Relaxed structures: TiSn2Se6

One point defect at a time was put into TiSn2Se6: Se vacancy; Sn-on-Se antisite; Sn vacancy. The perfect cell has 36 atoms. Its lattice was held, and the atoms relaxed.

A neutral Se vacancy in TiSn2Se6 (R-3), 36-atom cell, relaxed in PBE+D3(BJ) (VASP):
35
Lattice="0 7.6051 5.744 -6.5862 3.8026 -5.744 -6.5862 -3.8026 5.744" pbc="T T T"
Se -5.564 1.766 -1.625
Se -5.347 5.731 -1.57
Se -8.894 3.94 -1.535
Sn -3.327 1.874 -0.092
Sn -6.557 3.772 -0.108
Sn -6.571 7.637 -0.048
Sn -9.845 1.898 0.059
Ti -3.381 5.677 0.109
Ti -9.503 5.71 0.161
Se -10.959 4.018 1.402
Se -11.108 0.004 1.538
Se -4.538 0.032 1.525
Se -7.543 1.831 1.519
Se -4.34 3.846 1.545
Se -4.325 7.517 1.544
Se -7.588 9.604 1.521
Se -1.104 1.704 1.582
Se -7.655 5.686 1.657
Se -5.526 -1.987 4.19
Se -8.829 0.158 4.201
Se -8.842 3.662 4.231
Se -2.298 3.66 4.211
Se -12.156 5.823 4.162
Se -5.533 5.77 4.226
Se -8.673 7.634 4.193
Se -2.068 7.566 4.187
Ti -6.554 -3.749 5.687
Sn -9.914 5.728 5.687
Ti -6.574 7.566 5.696
Sn -3.277 5.714 5.802
Sn -6.729 -0.179 5.857
Sn -6.746 3.983 5.894
Se -4.377 3.594 7.158
Se -7.799 1.892 7.264
Se -7.694 5.915 7.358

A neutral Sn-on-Se antisite in TiSn2Se6 (R-3), 36-atom cell, relaxed in PBE+D3(BJ) (VASP):
36
Lattice="0 7.6051 5.744 -6.5862 3.8026 -5.744 -6.5862 -3.8026 5.744" pbc="T T T"
Se -5.609 1.76 -1.588
Se -8.936 3.949 -1.488
Se -5.351 5.712 -1.501
Sn -3.319 1.824 -0.12
Sn -6.603 3.782 -0.082
Ti -13.131 0.018 0.009
Sn -10.032 1.926 0.007
Sn -6.506 7.627 0.044
Ti -9.571 5.702 0.271
Se -4.353 3.831 1.517
Se -10.963 4.001 1.506
Se -11.14 0.018 1.602
Se -4.527 -0.002 1.567
Se -1.125 1.702 1.579
Se -7.569 1.823 1.572
Se -4.285 7.499 1.59
Se -7.596 9.612 1.563
Se -7.651 5.679 1.697
Sn -5.365 1.976 3.261
Se -5.607 -1.992 4.187
Se -8.88 0.153 4.233
Se -2.264 3.555 4.21
Se -8.849 3.71 4.183
Se -12.15 5.827 4.211
Se -2.044 7.548 4.195
Se -5.476 5.872 4.283
Se -8.669 7.652 4.281
Ti -9.824 2.036 5.689
Sn -3.144 5.567 5.705
Ti -6.596 7.575 5.708
Sn -9.929 5.742 5.792
Sn -6.744 -0.127 5.903
Sn -6.663 3.93 5.896
Se -7.835 1.903 7.3
Se -4.295 3.624 7.262
Se -7.677 5.879 7.35

A neutral Sn vacancy in TiSn2Se6 (R-3), 36-atom cell, relaxed in PBE+D3(BJ) (VASP):
{"group": "R3", "cell": {"a": 13.172, "c": 17.232}, "sites": [["Se", "9b", 0.0004, 0.6648, 0.9091], ["Se", "9b", 0.0029, 0.3496, 0.0936], ["Se", "9b", 0.0083, 0.1754, 0.2451], ["Se", "9b", 0.0112, 0.834, 0.4204], ["Se", "9b", 0.1556, 0.4761, 0.2371], ["Se", "9b", 0.1593, 0.0042, 0.9162], ["Se", "9b", 0.162, 0.1586, 0.0926], ["Se", "9b", 0.1636, 0.1442, 0.7485], ["Sn", "3a", 0, 0, 0.3319], ["Sn", "9b", 0.0109, 0.5077, 0.3382], ["Sn", "9b", 0.1651, 0.3335, 0.0028], ["Ti", "3a", 0, 0, 0.0047], ["Ti", "9b", 0.1649, 0.8202, 0.3287]]}
